Relaxed structures: GeSi3

One point defect at a time was put into GeSi3: Si vacancy (next to 3 Ge and 1 Si); Ge vacancy; Si-on-Ge antisite. The perfect cell has 36 atoms. Its lattice was held, and the atoms relaxed.

A neutral Si vacancy (next to 3 Ge and 1 Si) in GeSi3 (P3m1), 36-atom cell, spin-polarized, relaxed in r2SCAN (VASP):
{"group": "R3m", "cell": {"a": 11.598, "c": 19.172}, "sites": [["Ge", "9b", 0.1028, 0.2055, 0.4638], ["Ge", "9b", 0.1109, 0.2219, 0.7995], ["Ge", "9b", 0.111, 0.222, 0.1321], ["Si", "3a", 0, 0, 0.0889], ["Si", "3a", 0, 0, 0.2985], ["Si", "3a", 0, 0, 0.6331], ["Si", "3a", 0, 0, 0.7559], ["Si", "3a", 0, 0, 0.9655], ["Si", "9b", 0.1105, 0.221, 0.5903], ["Si", "9b", 0.1107, 0.2215, 0.2593], ["Si", "9b", 0.111, 0.2221, 0.925], ["Si", "18c", 0.0001, 0.3338, 0.2987], ["Si", "18c", 0.0006, 0.3294, 0.4223]]}

A neutral Si vacancy (next to 3 Ge and 1 Si) in GeSi3 (P3m1), 36-atom cell, spin-polarized, relaxed in PBE (GPAW):
{"group": "R3m", "cell": {"a": 11.71, "c": 19.333}, "sites": [["Ge", "9b", 0.1004, 0.2009, 0.1295], ["Ge", "9b", 0.1109, 0.2217, 0.4661], ["Ge", "9b", 0.111, 0.2219, 0.7988], ["Si", "3a", 0, 0, 0.2996], ["Si", "3a", 0, 0, 0.4222], ["Si", "3a", 0, 0, 0.632], ["Si", "3a", 0, 0, 0.7552], ["Si", "3a", 0, 0, 0.968], ["Si", "9b", 0.1103, 0.2206, 0.9266], ["Si", "9b", 0.1104, 0.2207, 0.257], ["Si", "9b", 0.1111, 0.2221, 0.5921], ["Si", "18c", 0.0001, 0.3338, 0.9652], ["Si", "18c", 0.0009, 0.3292, 0.0888]]}

A neutral Si vacancy (next to 3 Ge and 1 Si) in GeSi3 (P3m1), 36-atom cell, spin-polarized, relaxed in LDA (CP2K):
{"group": "R3m", "cell": {"a": 11.479, "c": 18.975}, "sites": [["Ge", "9b", 0.1006, 0.2011, 0.1286], ["Ge", "9b", 0.1107, 0.2214, 0.7993], ["Ge", "9b", 0.1108, 0.2216, 0.4661], ["Si", "3a", 0, 0, 0.2995], ["Si", "3a", 0, 0, 0.4225], ["Si", "3a", 0, 0, 0.6322], ["Si", "3a", 0, 0, 0.7557], ["Si", "3a", 0, 0, 0.9723], ["Si", "9b", 0.1096, 0.2192, 0.9268], ["Si", "9b", 0.1102, 0.2204, 0.2557], ["Si", "9b", 0.111, 0.2221, 0.5915], ["Si", "18c", 0.0003, 0.3341, 0.9651], ["Si", "18c", 0.0003, 0.3292, 0.0891]]}

A neutral Ge vacancy in GeSi3 (P3m1), 36-atom cell, spin-polarized, relaxed in r2SCAN (VASP):
{"group": "R3m", "cell": {"a": 11.598, "c": 19.172}, "sites": [["Ge", "3a", 0, 0, 0.2437], ["Ge", "3a", 0, 0, 0.5759], ["Ge", "18c", 0.0056, 0.3381, 0.5762], ["Si", "3a", 0, 0, 0.036], ["Si", "3a", 0, 0, 0.3694], ["Si", "3a", 0, 0, 0.7009], ["Si", "9b", 0.2008, 0.1004, 0.8681], ["Si", "9b", 0.2205, 0.1102, 0.7444], ["Si", "9b", 0.2216, 0.1108, 0.0755], ["Si", "9b", 0.2218, 0.1109, 0.2001], ["Si", "9b", 0.222, 0.111, 0.5327], ["Si", "9b", 0.2222, 0.4444, 0.0763], ["Si", "18c", 0.0006, 0.3336, 0.3693]]}

A neutral Ge vacancy in GeSi3 (P3m1), 36-atom cell, spin-polarized, relaxed in PBE (GPAW):
{"group": "R3m", "cell": {"a": 11.71, "c": 19.333}, "sites": [["Ge", "3a", 0, 0, 0.2437], ["Ge", "3a", 0, 0, 0.5757], ["Ge", "18c", 0.0067, 0.3388, 0.576], ["Si", "3a", 0, 0, 0.0339], ["Si", "3a", 0, 0, 0.3698], ["Si", "3a", 0, 0, 0.7011], ["Si", "9b", 0.1946, 0.0973, 0.8687], ["Si", "9b", 0.22, 0.11, 0.7449], ["Si", "9b", 0.2208, 0.1104, 0.0751], ["Si", "9b", 0.2217, 0.1109, 0.1998], ["Si", "9b", 0.2221, 0.1111, 0.5324], ["Si", "9b", 0.2222, 0.4444, 0.0762], ["Si", "18c", 0.0007, 0.3338, 0.3697]]}

A neutral Ge vacancy in GeSi3 (P3m1), 36-atom cell, spin-polarized, relaxed in LDA (CP2K):
{"group": "R3m", "cell": {"a": 11.479, "c": 18.975}, "sites": [["Ge", "3a", 0, 0, 0.2437], ["Ge", "3a", 0, 0, 0.5758], ["Ge", "18c", 0.0062, 0.3388, 0.5761], ["Si", "3a", 0, 0, 0.0279], ["Si", "3a", 0, 0, 0.3694], ["Si", "3a", 0, 0, 0.7008], ["Si", "9b", 0.1931, 0.0966, 0.8703], ["Si", "9b", 0.219, 0.1095, 0.0745], ["Si", "9b", 0.2195, 0.1098, 0.7457], ["Si", "9b", 0.2212, 0.1106, 0.1998], ["Si", "9b", 0.2219, 0.111, 0.5329], ["Si", "9b", 0.2222, 0.4444, 0.0764], ["Si", "18c", 0.0009, 0.334, 0.3695]]}

A neutral Si-on-Ge antisite in GeSi3 (P3m1), 36-atom cell, relaxed in r2SCAN (VASP):
{"group": "R3m", "cell": {"a": 11.598, "c": 19.172}, "sites": [["Ge", "3a", 0, 0, 0.2434], ["Ge", "3a", 0, 0, 0.5766], ["Ge", "18c", 0.0001, 0.3331, 0.91], ["Si", "3a", 0, 0, 0.034], ["Si", "3a", 0, 0, 0.3693], ["Si", "3a", 0, 0, 0.7024], ["Si", "3a", 0, 0, 0.9097], ["Si", "9b", 0.2193, 0.1096, 0.8672], ["Si", "9b", 0.2218, 0.1109, 0.0761], ["Si", "9b", 0.2218, 0.1109, 0.7435], ["Si", "9b", 0.2219, 0.111, 0.1997], ["Si", "9b", 0.2222, 0.1111, 0.5332], ["Si", "9b", 0.2222, 0.4444, 0.0765], ["Si", "18c", 0.0002, 0.3334, 0.3694]]}

A neutral Si-on-Ge antisite in GeSi3 (P3m1), 36-atom cell, relaxed in PBE (GPAW):
{"group": "R3m", "cell": {"a": 11.71, "c": 19.333}, "sites": [["Ge", "3a", 0, 0, 0.2433], ["Ge", "3a", 0, 0, 0.5766], ["Ge", "18c", 0.0002, 0.333, 0.91], ["Si", "3a", 0, 0, 0.0339], ["Si", "3a", 0, 0, 0.3696], ["Si", "3a", 0, 0, 0.7028], ["Si", "3a", 0, 0, 0.9096], ["Si", "9b", 0.2186, 0.1093, 0.8671], ["Si", "9b", 0.2216, 0.1108, 0.0759], ["Si", "9b", 0.2217, 0.1109, 0.7436], ["Si", "9b", 0.2218, 0.1109, 0.1993], ["Si", "9b", 0.2222, 0.1111, 0.5329], ["Si", "9b", 0.2222, 0.4444, 0.0765], ["Si", "18c", 0.0002, 0.3334, 0.3697]]}

A neutral Si-on-Ge antisite in GeSi3 (P3m1), 36-atom cell, relaxed in LDA (CP2K):
{"group": "R3m", "cell": {"a": 11.479, "c": 18.975}, "sites": [["Ge", "3a", 0, 0, 0.2433], ["Ge", "3a", 0, 0, 0.5766], ["Ge", "18c", 0.0002, 0.3331, 0.91], ["Si", "3a", 0, 0, 0.034], ["Si", "3a", 0, 0, 0.3691], ["Si", "3a", 0, 0, 0.7023], ["Si", "3a", 0, 0, 0.9097], ["Si", "9b", 0.2196, 0.1098, 0.8673], ["Si", "9b", 0.2218, 0.1109, 0.0762], ["Si", "9b", 0.2219, 0.1109, 0.7435], ["Si", "9b", 0.2219, 0.111, 0.1999], ["Si", "9b", 0.2222, 0.1111, 0.5334], ["Si", "9b", 0.2222, 0.4444, 0.0765], ["Si", "18c", 0.0001, 0.3334, 0.3692]]}
